Relaxed structures from a DFT study of Pd on C's site in C (Fd-3m)

They can include metastable forms and reference structures, such as a clean host or a free molecule. Learned potentials proposed many of the starting structures, and made any amorphous part.

A periodic cell (C127Pd, charge -2, atomic moments summing to 1.5 μB), relaxed in r2SCAN:
128
Lattice="7.1195 -7.1195 0 7.1195 0 7.1195 0 -7.1195 7.1195" pbc="T T T"
C 4.876 -3.986 1.324
C 3.142 -2.255 1.328
C 6.512 -5.633 1.488
C 1.514 -0.681 1.573
C 5.761 -6.654 2.247
C 3.999 -4.893 2.225
C 2.224 -3.125 2.228
C 7.587 -8.502 2.272
C 6.677 -7.569 3.117
C 4.876 -5.794 3.132
C 8.454 -5.789 3.118
C 3.112 -4.008 3.109
C 6.681 -3.985 3.134
C 1.322 -2.261 3.149
C 4.897 -2.224 3.11
C 3.142 -0.44 3.144
C 7.572 -10.234 4.002
C 5.784 -8.453 4.006
C 9.344 -8.46 4.013
C 4.008 -6.67 3.997
C 7.562 -6.677 4.005
C 2.225 -4.889 3.992
C 5.78 -4.893 4.008
C 4.003 -3.115 4.003
C 6.675 -9.345 4.893
C 4.893 -7.565 4.893
C 8.455 -7.565 4.897
C 3.142 -5.791 4.862
C 6.674 -5.785 4.894
C 10.236 -5.787 4.894
C 1.321 -3.969 4.856
C 4.897 -4.006 4.895
C 8.455 -4.005 4.893
C 3.113 -2.222 4.896
C 6.681 -2.245 4.871
C 4.876 -0.436 4.873
C 7.586 -11.967 5.733
C 2.248 -6.64 5.741
C 5.785 -10.232 5.785
C 9.343 -10.225 5.777
C 3.999 -8.452 5.785
C 7.562 -8.453 5.784
C 11.119 -8.456 5.78
C 5.781 -6.674 5.783
C 9.342 -6.675 5.785
C 4.009 -4.891 5.778
C 7.562 -4.896 5.784
C 5.781 -3.119 5.781
C 1.514 -5.549 6.432
C 6.512 -0.597 6.517
C 6.678 -11.122 6.669
C 4.892 -9.345 6.672
C 8.454 -9.341 6.672
C 3.108 -7.562 6.675
C 6.672 -7.565 6.672
C 10.235 -7.565 6.672
C 4.892 -5.786 6.673
C 8.454 -5.785 6.672
C 12.015 -5.787 6.674
C 3.141 -3.975 6.677
C 6.674 -4.006 6.674
C 10.236 -4.006 6.674
C 4.876 -2.243 6.681
C 8.454 -2.228 6.677
C 9.368 -11.975 7.527
C 12.881 -8.477 7.541
Pd 7.689 -13.792 7.561
C 5.761 -11.992 7.583
C 4.007 -10.241 7.567
C 7.562 -10.233 7.56
C 11.127 -10.229 7.557
C 2.248 -8.494 7.598
C 5.781 -8.454 7.563
C 9.342 -8.453 7.562
C 3.994 -6.675 7.562
C 7.561 -6.675 7.562
C 11.124 -6.675 7.562
C 5.78 -4.896 7.561
C 9.342 -4.897 7.562
C 7.562 -3.116 7.564
C 8.453 -11.121 8.447
C 10.236 -9.344 8.45
C 3.107 -5.788 8.45
C 6.673 -9.344 8.451
C 4.892 -7.565 8.451
C 8.454 -7.565 8.452
C 12.015 -7.563 8.45
C 6.672 -5.785 8.452
C 10.235 -5.785 8.452
C 4.893 -4.005 8.453
C 8.454 -4.009 8.452
C 6.678 -2.227 8.456
C 11.119 -12.018 9.338
C 5.781 -10.23 9.344
C 9.339 -10.233 9.337
C 12.905 -10.237 9.339
C 4.009 -8.458 9.347
C 7.562 -8.454 9.341
C 11.123 -8.452 9.34
C 5.78 -6.676 9.34
C 9.342 -6.674 9.34
C 7.562 -4.896 9.34
C 9.368 -13.829 9.384
C 7.541 -11.99 9.368
C 10.23 -11.125 10.231
C 8.455 -9.345 10.231
C 12.015 -9.344 10.231
C 6.673 -7.564 10.23
C 10.236 -7.562 10.231
C 4.892 -5.785 10.231
C 8.454 -5.784 10.228
C 6.676 -4.005 10.232
C 11.127 -13.799 11.128
C 9.339 -12.018 11.124
C 12.903 -12.016 11.118
C 7.561 -10.235 11.122
C 11.12 -10.234 11.122
C 5.78 -8.456 11.116
C 9.339 -8.451 11.119
C 7.562 -6.673 11.119
C 12.015 -11.124 12.012
C 10.23 -9.344 12.013
C 8.454 -7.561 12.006
C 6.677 -5.781 12.006
C 12.88 -13.814 12.877
C 11.123 -12.017 12.904
C 9.338 -10.236 12.907
C 7.541 -8.478 12.876

A periodic cell (C127Pd), relaxed in r2SCAN:
128
Lattice="7.1195 -7.1195 0 7.1195 0 7.1195 0 -7.1195 7.1195" pbc="T T T"
C 4.889 -3.995 1.332
C 3.142 -2.26 1.344
C 6.562 -5.683 1.443
C 1.465 -0.708 1.607
C 5.771 -6.67 2.245
C 4.006 -4.896 2.223
C 2.225 -3.134 2.236
C 7.571 -8.536 2.309
C 6.673 -7.578 3.135
C 4.888 -5.788 3.126
C 8.452 -5.795 3.131
C 3.121 -4.01 3.11
C 6.674 -3.989 3.131
C 4.9 -2.226 3.116
C 1.326 -2.274 3.165
C 3.143 -0.452 3.154
C 7.563 -10.234 4.005
C 5.773 -8.454 4.015
C 9.345 -8.465 4.025
C 4.009 -6.67 3.994
C 7.558 -6.68 4.016
C 2.225 -4.884 3.985
C 5.785 -4.895 4.01
C 4.007 -3.115 4.005
C 1.325 -3.956 4.845
C 6.67 -9.343 4.897
C 4.884 -7.562 4.9
C 8.454 -7.567 4.905
C 3.143 -5.777 4.856
C 6.672 -5.787 4.901
C 10.236 -5.785 4.899
C 4.9 -4.004 4.894
C 8.453 -4.007 4.898
C 3.121 -2.22 4.9
C 6.674 -2.241 4.878
C 4.888 -0.44 4.884
C 7.569 -11.932 5.7
C 2.242 -6.631 5.722
C 5.774 -10.226 5.784
C 9.344 -10.215 5.773
C 7.558 -8.453 5.788
C 11.126 -8.452 5.786
C 3.986 -8.449 5.79
C 5.776 -6.675 5.789
C 9.343 -6.674 5.788
C 4.01 -4.886 5.776
C 7.561 -4.897 5.788
C 5.785 -3.119 5.785
C 1.465 -5.521 6.402
C 6.563 -0.546 6.567
C 6.674 -11.106 6.662
C 4.885 -9.34 6.676
C 8.454 -9.336 6.673
C 3.096 -7.553 6.685
C 6.669 -7.564 6.676
C 10.235 -7.563 6.676
C 4.888 -5.783 6.673
C 8.453 -5.786 6.676
C 12.015 -5.787 6.676
C 3.141 -3.968 6.666
C 6.671 -4.01 6.678
C 10.235 -4.007 6.677
C 4.887 -2.235 6.677
C 8.451 -2.238 6.685
C 9.359 -11.957 7.522
Pd 7.792 -13.796 7.564
C 5.774 -11.999 7.568
C 4.009 -10.244 7.569
C 7.558 -10.224 7.559
C 11.128 -10.224 7.561
C 2.24 -8.511 7.607
C 5.776 -8.451 7.564
C 9.342 -8.451 7.564
C 12.893 -8.47 7.56
C 3.991 -6.675 7.564
C 7.559 -6.674 7.564
C 11.124 -6.674 7.565
C 5.776 -4.898 7.565
C 9.342 -4.897 7.564
C 7.558 -3.124 7.571
C 8.451 -11.11 8.444
C 3.096 -5.796 8.444
C 6.671 -9.339 8.452
C 10.235 -9.34 8.453
C 4.888 -7.565 8.456
C 8.453 -7.563 8.452
C 12.016 -7.562 8.452
C 6.669 -5.786 8.453
C 10.235 -5.785 8.453
C 4.885 -4.009 8.453
C 8.454 -4.013 8.457
C 6.674 -2.241 8.468
C 11.105 -12.019 9.339
C 5.784 -10.23 9.345
C 9.339 -10.23 9.341
C 12.893 -10.243 9.344
C 7.561 -8.451 9.341
C 11.123 -8.452 9.342
C 5.775 -6.674 9.341
C 9.342 -6.674 9.34
C 7.558 -4.896 9.341
C 9.362 -13.837 9.407
C 7.558 -11.997 9.364
C 4.011 -8.462 9.354
C 10.225 -11.126 10.233
C 8.453 -9.341 10.231
C 12.009 -9.345 10.235
C 6.671 -7.562 10.228
C 10.235 -7.562 10.229
C 4.885 -5.785 10.23
C 8.454 -5.782 10.225
C 6.67 -4.005 10.232
C 11.129 -13.798 11.134
C 9.339 -12.017 11.13
C 12.894 -12.013 11.114
C 7.566 -10.234 11.124
C 11.115 -10.233 11.124
C 5.784 -8.454 11.12
C 9.339 -8.45 11.118
C 7.559 -6.669 11.112
C 12.009 -11.122 12.012
C 10.224 -9.342 12.016
C 8.451 -7.554 11.998
C 6.674 -5.772 11.993
C 12.892 -13.798 12.885
C 11.123 -12.015 12.906
C 9.338 -10.238 12.908
C 7.558 -8.472 12.884

A periodic cell (C127Pd, atomic moments summing to 1.6 μB), relaxed in r2SCAN:
128
Lattice="7.1195 -7.1195 0 7.1195 0 7.1195 0 -7.1195 7.1195" pbc="T T T"
C 4.868 -3.98 1.329
C 3.147 -2.256 1.333
C 6.477 -5.638 1.482
C 1.537 -0.66 1.541
C 3.994 -4.892 2.225
C 2.227 -3.126 2.227
C 7.587 -8.498 2.265
C 5.74 -6.662 2.256
C 6.677 -7.566 3.118
C 4.868 -5.788 3.138
C 8.453 -5.794 3.117
C 3.115 -4.006 3.111
C 6.669 -3.987 3.131
C 1.333 -2.256 3.143
C 4.899 -2.224 3.113
C 3.146 -0.447 3.143
C 7.568 -10.235 4.002
C 5.784 -8.455 4.003
C 9.347 -8.459 4.014
C 4.005 -6.674 3.999
C 7.561 -6.678 4.006
C 2.227 -4.89 3.991
C 5.778 -4.894 4.01
C 4.005 -3.114 4.003
C 6.676 -9.346 4.892
C 4.896 -7.566 4.891
C 8.454 -7.566 4.897
C 3.147 -5.785 4.861
C 6.674 -5.785 4.894
C 10.231 -5.786 4.892
C 1.332 -3.975 4.862
C 4.898 -4.004 4.893
C 8.454 -4.006 4.892
C 3.116 -2.223 4.895
C 6.67 -2.24 4.876
C 4.873 -0.441 4.872
C 7.585 -11.974 5.738
C 2.268 -6.653 5.738
C 5.783 -10.234 5.781
C 9.347 -10.225 5.777
C 4.006 -8.454 5.783
C 7.561 -8.455 5.783
C 11.116 -8.455 5.781
C 5.784 -6.676 5.782
C 9.34 -6.675 5.784
C 4.016 -4.891 5.777
C 7.562 -4.895 5.782
C 5.781 -3.119 5.782
C 1.535 -5.583 6.454
C 6.507 -0.575 6.538
C 6.677 -11.12 6.671
C 4.896 -9.346 6.671
C 8.455 -9.342 6.67
C 3.125 -7.564 6.673
C 6.675 -7.564 6.671
C 10.229 -7.565 6.672
C 4.9 -5.784 6.671
C 8.452 -5.785 6.672
C 11.999 -5.784 6.672
C 3.145 -3.977 6.671
C 6.675 -4.006 6.673
C 10.231 -4.005 6.672
C 4.873 -2.244 6.675
C 8.455 -2.229 6.68
C 9.384 -11.978 7.539
Pd 7.619 -13.78 7.577
C 5.741 -11.983 7.574
C 4.004 -10.238 7.563
C 7.561 -10.232 7.559
C 11.127 -10.231 7.561
C 2.268 -8.497 7.584
C 5.785 -8.455 7.56
C 9.34 -8.455 7.562
C 12.869 -8.479 7.553
C 4.01 -6.676 7.561
C 7.563 -6.676 7.562
C 11.113 -6.675 7.562
C 5.785 -4.895 7.562
C 9.34 -4.896 7.562
C 7.563 -3.117 7.564
C 8.451 -11.122 8.443
C 3.125 -5.789 8.449
C 6.674 -9.343 8.452
C 10.232 -9.346 8.451
C 4.901 -7.566 8.452
C 8.454 -7.565 8.452
C 11.999 -7.564 8.453
C 6.676 -5.785 8.451
C 10.229 -5.784 8.453
C 4.896 -4.005 8.452
C 8.454 -4.008 8.453
C 6.679 -2.23 8.454
C 11.125 -12.017 9.341
C 5.779 -10.228 9.342
C 9.339 -10.237 9.34
C 12.903 -10.236 9.341
C 4.017 -8.459 9.346
C 7.563 -8.455 9.341
C 11.116 -8.456 9.342
C 5.786 -6.674 9.341
C 9.341 -6.676 9.341
C 7.562 -4.896 9.341
C 9.386 -13.818 9.383
C 7.546 -11.997 9.361
C 10.232 -11.128 10.23
C 8.453 -9.346 10.231
C 12.013 -9.345 10.231
C 6.675 -7.565 10.229
C 10.232 -7.565 10.232
C 4.897 -5.786 10.232
C 8.455 -5.784 10.228
C 6.676 -4.005 10.231
C 11.126 -13.795 11.126
C 9.34 -12.017 11.121
C 12.903 -12.014 11.12
C 7.562 -10.234 11.123
C 11.12 -10.235 11.121
C 5.78 -8.454 11.117
C 9.34 -8.455 11.121
C 7.563 -6.673 11.117
C 12.013 -11.126 12.011
C 10.233 -9.344 12.013
C 8.455 -7.557 12.006
C 6.678 -5.784 12.004
C 12.868 -13.804 12.875
C 11.116 -12.014 12.901
C 9.34 -10.234 12.902
C 7.552 -8.469 12.886

A periodic cell (C127Pd, charge +2), relaxed in r2SCAN:
128
Lattice="7.1195 -7.1195 0 7.1195 0 7.1195 0 -7.1195 7.1195" pbc="T T T"
C 4.868 -3.977 1.345
C 3.139 -2.248 1.346
C 6.497 -5.598 1.518
C 1.509 -0.611 1.5
C 3.993 -4.891 2.229
C 2.225 -3.123 2.229
C 7.575 -8.487 2.257
C 5.752 -6.668 2.26
C 6.68 -7.562 3.13
C 4.869 -5.775 3.142
C 8.454 -5.788 3.13
C 3.114 -4.004 3.116
C 6.661 -3.978 3.142
C 1.34 -2.249 3.139
C 4.894 -2.223 3.114
C 3.139 -0.455 3.138
C 7.563 -10.234 4.005
C 5.784 -8.456 4.007
C 9.345 -8.458 4.013
C 4.003 -6.678 4.006
C 7.565 -6.674 4.014
C 2.225 -4.891 3.997
C 5.78 -4.892 4.016
C 4.004 -3.114 4.005
C 6.677 -9.343 4.896
C 4.898 -7.564 4.896
C 8.456 -7.565 4.9
C 3.139 -5.775 4.871
C 6.675 -5.784 4.9
C 10.234 -5.786 4.897
C 1.34 -3.981 4.871
C 4.894 -4.005 4.895
C 8.456 -4.007 4.897
C 6.661 -2.251 4.868
C 3.114 -2.225 4.894
C 4.868 -0.454 4.867
C 7.574 -11.981 5.752
C 5.783 -10.231 5.782
C 9.345 -10.226 5.781
C 4.008 -8.456 5.783
C 7.563 -8.452 5.786
C 11.113 -8.458 5.781
C 2.257 -6.67 5.755
C 5.786 -6.675 5.786
C 9.343 -6.674 5.787
C 4.013 -4.893 5.782
C 7.565 -4.896 5.787
C 5.78 -3.126 5.782
C 1.507 -5.619 6.511
C 6.497 -0.629 6.489
C 6.68 -11.109 6.675
C 4.898 -9.342 6.675
C 8.456 -9.338 6.674
C 3.131 -7.562 6.677
C 6.677 -7.563 6.675
C 10.23 -7.565 6.674
C 4.901 -5.784 6.674
C 8.455 -5.786 6.676
C 12.002 -5.788 6.678
C 3.14 -3.981 6.664
C 6.675 -4.01 6.674
C 10.233 -4.007 6.675
C 4.869 -2.252 6.665
C 8.454 -2.24 6.678
Pd 7.537 -13.795 7.567
C 5.752 -11.978 7.568
C 9.376 -11.984 7.562
C 4.003 -10.233 7.56
C 7.564 -10.225 7.564
C 11.123 -10.235 7.57
C 2.256 -8.484 7.567
C 5.786 -8.452 7.564
C 9.343 -8.453 7.565
C 12.872 -8.488 7.56
C 4.013 -6.674 7.564
C 7.564 -6.675 7.565
C 11.116 -6.674 7.565
C 5.786 -4.896 7.565
C 9.343 -4.896 7.564
C 7.564 -3.123 7.564
C 8.454 -11.109 8.451
C 6.675 -9.338 8.454
C 10.234 -9.342 8.454
C 4.901 -7.564 8.455
C 8.455 -7.564 8.454
C 12.001 -7.561 8.452
C 3.131 -5.787 8.453
C 6.677 -5.785 8.454
C 10.23 -5.784 8.455
C 4.898 -4.006 8.454
C 8.456 -4.01 8.455
C 6.68 -2.239 8.453
C 11.128 -12.013 9.346
C 5.78 -10.222 9.347
C 9.346 -10.231 9.346
C 12.903 -10.237 9.346
C 4.013 -8.456 9.347
C 7.564 -8.453 9.343
C 11.121 -8.456 9.346
C 5.786 -6.673 9.342
C 9.343 -6.675 9.343
C 7.563 -4.896 9.342
C 9.376 -13.798 9.374
C 7.566 -11.981 9.376
C 10.235 -11.125 10.234
C 8.456 -9.342 10.232
C 12.016 -9.344 10.235
C 6.675 -7.564 10.228
C 10.234 -7.564 10.232
C 4.898 -5.785 10.233
C 8.456 -5.784 10.229
C 6.677 -4.006 10.233
C 11.122 -13.79 11.123
C 9.346 -12.013 11.128
C 12.902 -12.012 11.121
C 7.572 -10.234 11.124
C 11.124 -10.235 11.125
C 5.78 -8.456 11.113
C 9.345 -8.455 11.121
C 7.564 -6.674 11.115
C 12.015 -11.125 12.015
C 10.236 -9.344 12.014
C 8.454 -7.56 11.999
C 6.68 -5.786 11.999
C 12.871 -13.799 12.868
C 11.121 -12.014 12.904
C 9.346 -10.238 12.903
C 7.566 -8.486 12.872

A periodic cell (C127Pd, charge -4), relaxed in r2SCAN:
128
Lattice="7.1195 -7.1195 0 7.1195 0 7.1195 0 -7.1195 7.1195" pbc="T T T"
C 4.869 -3.981 1.322
C 3.138 -2.25 1.321
C 6.471 -5.602 1.521
C 1.54 -0.66 1.55
C 7.593 -8.476 2.246
C 5.759 -6.645 2.244
C 3.995 -4.895 2.223
C 2.223 -3.121 2.226
C 6.681 -7.56 3.108
C 4.869 -5.796 3.138
C 8.457 -5.786 3.111
C 3.111 -4.009 3.108
C 6.684 -3.982 3.132
C 1.325 -2.252 3.14
C 4.898 -2.222 3.11
C 3.141 -0.434 3.136
C 7.583 -10.236 4.003
C 5.789 -8.45 4.002
C 9.343 -8.457 4.009
C 4.002 -6.666 3.998
C 7.565 -6.672 4.001
C 2.223 -4.892 3.996
C 5.779 -4.894 4.008
C 4.002 -3.115 4.003
C 6.679 -9.348 4.888
C 4.893 -7.565 4.888
C 8.453 -7.564 4.895
C 3.139 -5.797 4.868
C 6.674 -5.786 4.895
C 10.24 -5.787 4.89
C 1.326 -3.978 4.867
C 4.899 -4.008 4.895
C 8.46 -4 4.888
C 3.11 -2.222 4.896
C 6.686 -2.246 4.872
C 4.869 -0.434 4.868
C 7.593 -11.993 5.76
C 5.79 -10.235 5.786
C 9.343 -10.228 5.781
C 7.562 -8.455 5.783
C 11.114 -8.455 5.782
C 4.006 -8.449 5.788
C 5.781 -6.676 5.782
C 9.342 -6.674 5.78
C 2.245 -6.643 5.756
C 4.009 -4.894 5.779
C 7.568 -4.894 5.78
C 5.78 -3.12 5.78
C 1.541 -5.57 6.454
C 6.474 -0.627 6.487
C 6.68 -11.131 6.677
C 4.894 -9.349 6.671
C 8.453 -9.341 6.674
C 3.113 -7.565 6.671
C 6.674 -7.565 6.673
C 10.23 -7.564 6.672
C 4.895 -5.784 6.673
C 8.455 -5.783 6.67
C 12.014 -5.787 6.675
C 3.14 -3.982 6.684
C 6.675 -4.007 6.671
C 10.24 -4.004 6.674
C 4.871 -2.249 6.682
C 8.457 -2.225 6.673
C 9.367 -11.988 7.53
C 12.879 -8.475 7.531
Pd 7.618 -13.792 7.564
C 5.759 -11.994 7.593
C 4.003 -10.238 7.569
C 7.564 -10.237 7.564
C 11.122 -10.229 7.555
C 2.249 -8.481 7.595
C 5.782 -8.457 7.561
C 9.344 -8.457 7.564
C 4 -6.676 7.562
C 7.563 -6.674 7.563
C 11.122 -6.676 7.562
C 5.783 -4.893 7.563
C 9.342 -4.894 7.56
C 7.564 -3.114 7.56
C 12.015 -7.562 8.45
C 6.68 -2.218 8.448
C 8.456 -11.126 8.453
C 6.675 -9.343 8.452
C 10.241 -9.347 8.452
C 4.896 -7.564 8.453
C 8.455 -7.567 8.453
C 3.115 -5.784 8.451
C 6.674 -5.784 8.453
C 10.231 -5.785 8.452
C 4.893 -4.001 8.452
C 8.454 -4.007 8.451
C 11.125 -12.02 9.337
C 5.778 -10.228 9.342
C 9.337 -10.235 9.337
C 12.909 -10.234 9.336
C 4.009 -8.457 9.343
C 7.568 -8.455 9.342
C 11.126 -8.449 9.336
C 5.783 -6.675 9.344
C 9.343 -6.676 9.343
C 7.563 -4.895 9.341
C 9.367 -13.827 9.367
C 7.529 -11.994 9.365
C 10.235 -11.125 10.232
C 8.457 -9.349 10.237
C 12.018 -9.343 10.23
C 6.675 -7.566 10.231
C 10.24 -7.562 10.234
C 4.894 -5.785 10.236
C 8.454 -5.786 10.229
C 6.678 -4.002 10.234
C 11.122 -13.802 11.126
C 9.336 -12.021 11.121
C 12.909 -12.018 11.122
C 7.568 -10.235 11.123
C 11.126 -10.234 11.122
C 5.778 -8.456 11.117
C 9.337 -8.449 11.122
C 7.564 -6.676 11.123
C 12.018 -11.126 12.013
C 10.235 -9.344 12.012
C 8.455 -7.565 12.01
C 6.68 -5.789 12.018
C 12.879 -13.823 12.882
C 11.126 -12.02 12.907
C 9.338 -10.233 12.909
C 7.53 -8.474 12.881

A periodic cell (C127Pd, charge -3, atomic moments summing to 0.8 μB), relaxed in r2SCAN:
128
Lattice="7.1195 -7.1195 0 7.1195 0 7.1195 0 -7.1195 7.1195" pbc="T T T"
C 4.869 -3.982 1.322
C 3.142 -2.253 1.323
C 6.479 -5.631 1.492
C 1.549 -0.668 1.56
C 5.752 -6.65 2.246
C 3.995 -4.894 2.224
C 2.224 -3.122 2.225
C 7.596 -8.483 2.252
C 6.679 -7.564 3.107
C 4.869 -5.797 3.137
C 8.455 -5.79 3.11
C 3.111 -4.009 3.109
C 6.68 -3.988 3.13
C 1.325 -2.255 3.142
C 4.898 -2.224 3.111
C 3.144 -0.435 3.141
C 7.577 -10.235 4.002
C 5.788 -8.452 4.003
C 9.344 -8.457 4.01
C 4.005 -6.67 3.996
C 7.563 -6.676 3.999
C 2.225 -4.893 3.995
C 5.779 -4.895 4.007
C 4.001 -3.115 4.003
C 6.678 -9.347 4.89
C 4.895 -7.565 4.89
C 8.453 -7.564 4.894
C 3.143 -5.795 4.864
C 6.674 -5.785 4.892
C 10.235 -5.785 4.891
C 1.325 -3.976 4.863
C 4.898 -4.006 4.894
C 8.456 -4.003 4.891
C 3.111 -2.222 4.897
C 6.68 -2.242 4.875
C 4.869 -0.433 4.868
C 7.595 -11.987 5.753
C 5.789 -10.236 5.785
C 9.344 -10.228 5.78
C 7.563 -8.455 5.782
C 11.115 -8.455 5.781
C 4.006 -8.449 5.788
C 5.783 -6.675 5.782
C 9.34 -6.675 5.781
C 2.256 -6.641 5.751
C 4.01 -4.892 5.779
C 7.563 -4.894 5.782
C 5.779 -3.119 5.782
C 1.549 -5.563 6.445
C 6.479 -0.599 6.513
C 6.679 -11.131 6.673
C 4.895 -9.347 6.671
C 8.453 -9.343 6.673
C 3.117 -7.565 6.672
C 6.675 -7.566 6.672
C 10.231 -7.564 6.673
C 4.896 -5.785 6.672
C 8.455 -5.784 6.671
C 12.01 -5.786 6.673
C 3.142 -3.977 6.682
C 6.674 -4.004 6.673
C 10.235 -4.004 6.673
C 4.87 -2.248 6.683
C 8.455 -2.221 6.677
C 9.376 -11.984 7.528
C 12.871 -8.476 7.537
Pd 7.636 -13.794 7.562
C 5.751 -11.993 7.587
C 4.005 -10.24 7.566
C 7.563 -10.239 7.561
C 11.124 -10.229 7.558
C 2.257 -8.485 7.597
C 5.783 -8.455 7.562
C 9.34 -8.456 7.562
C 4.003 -6.675 7.562
C 7.562 -6.675 7.562
C 11.12 -6.675 7.562
C 5.783 -4.894 7.562
C 9.34 -4.894 7.562
C 7.563 -3.111 7.563
C 8.455 -11.128 8.447
C 6.674 -9.345 8.452
C 10.235 -9.346 8.452
C 4.897 -7.565 8.453
C 8.454 -7.566 8.453
C 12.01 -7.564 8.451
C 3.117 -5.785 8.452
C 6.675 -5.784 8.453
C 10.231 -5.785 8.451
C 4.895 -4.002 8.453
C 8.453 -4.007 8.451
C 6.68 -2.218 8.451
C 11.125 -12.02 9.336
C 5.779 -10.231 9.342
C 9.337 -10.238 9.338
C 12.908 -10.233 9.338
C 4.01 -8.458 9.346
C 7.563 -8.455 9.342
C 11.121 -8.452 9.339
C 5.783 -6.675 9.342
C 9.34 -6.675 9.343
C 7.563 -4.895 9.342
C 9.376 -13.828 9.374
C 7.535 -12 9.358
C 10.234 -11.126 10.231
C 8.456 -9.346 10.233
C 12.016 -9.344 10.231
C 6.674 -7.564 10.233
C 10.235 -7.564 10.233
C 4.895 -5.784 10.235
C 8.453 -5.786 10.23
C 6.677 -4.003 10.234
C 11.125 -13.799 11.128
C 9.338 -12.019 11.119
C 12.908 -12.017 11.122
C 7.561 -10.235 11.122
C 11.122 -10.234 11.122
C 5.779 -8.455 11.117
C 9.338 -8.45 11.124
C 7.563 -6.674 11.125
C 12.016 -11.126 12.012
C 10.234 -9.343 12.013
C 8.455 -7.56 12.014
C 6.679 -5.785 12.017
C 12.871 -13.818 12.878
C 11.121 -12.017 12.905
C 9.337 -10.232 12.907
C 7.535 -8.469 12.885

A periodic cell (C127Pd, charge -1, atomic moments summing to 0.8 μB), relaxed in r2SCAN:
128
Lattice="7.1195 -7.1195 0 7.1195 0 7.1195 0 -7.1195 7.1195" pbc="T T T"
C 4.885 -3.991 1.327
C 3.139 -2.259 1.337
C 6.555 -5.643 1.476
C 1.468 -0.701 1.59
C 5.775 -6.658 2.244
C 4.005 -4.896 2.223
C 2.224 -3.132 2.232
C 7.573 -8.528 2.296
C 6.674 -7.573 3.128
C 4.885 -5.791 3.127
C 8.452 -5.79 3.128
C 3.118 -4.009 3.108
C 6.682 -3.982 3.136
C 4.899 -2.225 3.112
C 3.14 -0.448 3.147
C 1.322 -2.27 3.158
C 7.565 -10.234 4.002
C 5.777 -8.453 4.01
C 9.344 -8.464 4.019
C 4.008 -6.669 3.995
C 7.56 -6.678 4.012
C 2.224 -4.886 3.985
C 5.784 -4.893 4.008
C 4.005 -3.115 4.002
C 1.323 -3.959 4.846
C 6.67 -9.343 4.894
C 4.886 -7.564 4.896
C 8.454 -7.566 4.901
C 3.139 -5.782 4.858
C 6.672 -5.787 4.898
C 10.239 -5.787 4.896
C 4.899 -4.006 4.893
C 8.456 -4.008 4.895
C 3.118 -2.221 4.897
C 6.682 -2.248 4.869
C 4.885 -0.439 4.878
C 7.573 -11.94 5.707
C 2.236 -6.634 5.727
C 5.778 -10.227 5.784
C 9.343 -10.218 5.773
C 7.559 -8.452 5.785
C 11.125 -8.454 5.782
C 3.987 -8.45 5.787
C 5.776 -6.675 5.785
C 9.345 -6.675 5.786
C 4.008 -4.888 5.775
C 7.562 -4.898 5.785
C 5.784 -3.121 5.78
C 1.468 -5.528 6.413
C 6.556 -0.587 6.53
C 6.674 -11.111 6.664
C 4.886 -9.341 6.673
C 8.454 -9.337 6.671
C 3.093 -7.555 6.681
C 6.669 -7.564 6.674
C 10.239 -7.563 6.674
C 4.887 -5.784 6.672
C 8.455 -5.786 6.674
C 12.026 -5.789 6.676
C 3.139 -3.971 6.669
C 6.672 -4.011 6.674
C 10.238 -4.009 6.674
C 4.885 -2.239 6.678
C 8.452 -2.239 6.677
C 9.355 -11.961 7.521
C 12.894 -8.475 7.546
Pd 7.77 -13.798 7.567
C 5.774 -11.993 7.579
C 4.008 -10.242 7.568
C 7.559 -10.226 7.558
C 11.127 -10.227 7.556
C 2.236 -8.508 7.603
C 5.776 -8.452 7.562
C 9.345 -8.451 7.562
C 3.988 -6.675 7.562
C 7.56 -6.675 7.562
C 11.132 -6.675 7.562
C 5.776 -4.898 7.562
C 9.345 -4.899 7.563
C 7.559 -3.124 7.566
C 8.451 -11.11 8.447
C 12.025 -7.561 8.449
C 3.093 -5.795 8.443
C 6.672 -9.339 8.45
C 10.238 -9.341 8.45
C 4.887 -7.565 8.453
C 8.455 -7.563 8.45
C 6.669 -5.786 8.451
C 10.239 -5.786 8.45
C 4.885 -4.009 8.452
C 8.454 -4.013 8.453
C 6.675 -2.239 8.46
C 11.107 -12.02 9.337
C 5.784 -10.229 9.344
C 9.34 -10.229 9.337
C 12.897 -10.242 9.34
C 4.008 -8.461 9.349
C 7.562 -8.452 9.339
C 11.128 -8.451 9.338
C 5.776 -6.675 9.339
C 9.345 -6.674 9.338
C 7.559 -4.897 9.339
C 9.356 -13.836 9.397
C 7.549 -11.982 9.375
C 10.227 -11.125 10.231
C 8.456 -9.342 10.229
C 12.013 -9.345 10.232
C 6.672 -7.563 10.226
C 10.239 -7.563 10.228
C 4.886 -5.786 10.229
C 8.454 -5.784 10.223
C 6.671 -4.006 10.23
C 11.127 -13.8 11.129
C 9.34 -12.019 11.128
C 12.897 -12.016 11.114
C 7.565 -10.235 11.122
C 11.118 -10.234 11.122
C 5.784 -8.457 11.116
C 9.341 -8.45 11.116
C 7.56 -6.671 11.113
C 12.013 -11.124 12.011
C 10.227 -9.344 12.013
C 8.452 -7.56 11.997
C 6.674 -5.777 11.997
C 12.894 -13.811 12.88
C 11.128 -12.018 12.906
C 9.34 -10.24 12.907
C 7.549 -8.487 12.869
